Relaxed structures: Sn2GeSeTe2

One point defect at a time was put into Sn2GeSeTe2: Se vacancy (next to 3 Ge and 3 Sn); Sn-on-Te antisite (site 3 of 4). The perfect cell has 48 atoms. Its lattice was held, and the atoms relaxed.

A neutral Se vacancy (next to 3 Ge and 3 Sn) in Sn2GeSeTe2 (P3m1), 48-atom cell, relaxed in r2SCAN:
{"group": "P3m1", "cell": {"a": 8.595, "c": 22.278}, "sites": [["Ge", "1c", "2/3", "1/3", 0.2477], ["Ge", "1c", "2/3", "1/3", 0.7433], ["Ge", "3d", 0.1626, 0.3252, 0.2488], ["Ge", "3d", 0.1673, 0.3347, 0.7437], ["Se", "1c", "2/3", "1/3", 0.0144], ["Se", "3d", 0.1667, 0.3334, 0.0142], ["Se", "3d", 0.502, 0.004, 0.3363], ["Sn", "1a", 0, 0, 0.0769], ["Sn", "1a", 0, 0, 0.5766], ["Sn", "1b", "1/3", "2/3", 0.3981], ["Sn", "1b", "1/3", "2/3", 0.914], ["Sn", "3d", 0.0019, 0.501, 0.0778], ["Sn", "3d", 0.3239, 0.1619, 0.392], ["Sn", "3d", 0.3343, 0.1671, 0.9143], ["Sn", "3d", 0.5033, 0.0067, 0.573], ["Te", "1a", 0, 0, 0.8388], ["Te", "1b", "1/3", "2/3", 0.1853], ["Te", "1b", "1/3", "2/3", 0.6774], ["Te", "1c", "2/3", "1/3", 0.4887], ["Te", "3d", 0.0008, 0.5004, 0.8384], ["Te", "3d", 0.1669, 0.3338, 0.5012], ["Te", "3d", 0.3322, 0.1661, 0.1837], ["Te", "3d", 0.3329, 0.1665, 0.6802]]}

A neutral Se vacancy (next to 3 Ge and 3 Sn) in Sn2GeSeTe2 (P3m1), 48-atom cell, relaxed in PBEsol:
{"group": "P3m1", "cell": {"a": 8.535, "c": 21.172}, "sites": [["Ge", "1a", 0, 0, 0.2536], ["Ge", "1a", 0, 0, 0.7472], ["Ge", "3d", 0.0058, 0.5029, 0.2535], ["Ge", "3d", 0.5012, 0.0023, 0.7483], ["Se", "1a", 0, 0, 0.0107], ["Se", "3d", 0.0009, 0.5004, 0.0096], ["Se", "3d", 0.3295, 0.1647, 0.3297], ["Sn", "1b", "1/3", "2/3", 0.0811], ["Sn", "1b", "1/3", "2/3", 0.5789], ["Sn", "1c", "2/3", "1/3", 0.3991], ["Sn", "1c", "2/3", "1/3", 0.9195], ["Sn", "3d", 0.1666, 0.3333, 0.9194], ["Sn", "3d", 0.1745, 0.3489, 0.3927], ["Sn", "3d", 0.3273, 0.1636, 0.5772], ["Sn", "3d", 0.3342, 0.1671, 0.0811], ["Te", "1a", 0, 0, 0.4828], ["Te", "1b", "1/3", "2/3", 0.8356], ["Te", "1c", "2/3", "1/3", 0.1851], ["Te", "1c", "2/3", "1/3", 0.6739], ["Te", "3d", 0.1669, 0.3337, 0.1815], ["Te", "3d", 0.1669, 0.3338, 0.6773], ["Te", "3d", 0.3347, 0.1674, 0.835], ["Te", "3d", 0.5004, 0.0008, 0.496]]}

A neutral Sn-on-Te antisite (site 3 of 4) in Sn2GeSeTe2 (P3m1), 48-atom cell, relaxed in r2SCAN:
{"group": "P3m1", "cell": {"a": 8.595, "c": 22.278}, "sites": [["Ge", "1a", 0, 0, 0.2454], ["Ge", "1a", 0, 0, 0.7441], ["Ge", "3d", 0.0002, 0.5001, 0.2457], ["Ge", "3d", 0.0163, 0.5081, 0.7478], ["Se", "1a", 0, 0, 0.0102], ["Se", "1b", "1/3", "2/3", 0.3359], ["Se", "3d", 0.3316, 0.1658, 0.3346], ["Se", "3d", 0.5009, 0.0019, 0.0121], ["Sn", "1b", "1/3", "2/3", 0.0747], ["Sn", "1b", "1/3", "2/3", 0.5756], ["Sn", "1b", "1/3", "2/3", 0.8299], ["Sn", "1c", "2/3", "1/3", 0.3968], ["Sn", "1c", "2/3", "1/3", 0.9152], ["Sn", "3d", 0.1659, 0.3317, 0.3986], ["Sn", "3d", 0.1732, 0.3464, 0.9076], ["Sn", "3d", 0.3302, 0.1651, 0.0745], ["Sn", "3d", 0.3382, 0.1691, 0.5803], ["Te", "1a", 0, 0, 0.5039], ["Te", "1c", "2/3", "1/3", 0.1812], ["Te", "1c", "2/3", "1/3", 0.6777], ["Te", "3d", 0.1667, 0.3335, 0.6797], ["Te", "3d", 0.1673, 0.3346, 0.1813], ["Te", "3d", 0.3329, 0.1664, 0.8387], ["Te", "3d", 0.5014, 0.0028, 0.5023]]}

A neutral Sn-on-Te antisite (site 3 of 4) in Sn2GeSeTe2 (P3m1), 48-atom cell, relaxed in PBEsol:
{"group": "P3m1", "cell": {"a": 8.535, "c": 21.172}, "sites": [["Ge", "1c", "2/3", "1/3", 0.25], ["Ge", "1c", "2/3", "1/3", 0.7477], ["Ge", "3d", 0.1597, 0.3194, 0.7553], ["Ge", "3d", 0.1667, 0.3334, 0.2504], ["Se", "1a", 0, 0, 0.3287], ["Se", "1c", "2/3", "1/3", 0.0063], ["Se", "3d", 0.1672, 0.3345, 0.0071], ["Se", "3d", 0.5003, 0.0006, 0.3271], ["Sn", "1a", 0, 0, 0.0792], ["Sn", "1a", 0, 0, 0.5781], ["Sn", "1a", 0, 0, 0.8314], ["Sn", "1b", "1/3", "2/3", 0.398], ["Sn", "1b", "1/3", "2/3", 0.9202], ["Sn", "3d", 0.0048, 0.5024, 0.5839], ["Sn", "3d", 0.3218, 0.1609, 0.9157], ["Sn", "3d", 0.3351, 0.1676, 0.4005], ["Sn", "3d", 0.5019, 0.0038, 0.0783], ["Te", "1b", "1/3", "2/3", 0.178], ["Te", "1b", "1/3", "2/3", 0.6751], ["Te", "1c", "2/3", "1/3", 0.497], ["Te", "3d", 0.1678, 0.3356, 0.4957], ["Te", "3d", 0.3324, 0.1662, 0.1777], ["Te", "3d", 0.3326, 0.1663, 0.6769], ["Te", "3d", 0.5001, 0.0002, 0.8348]]}
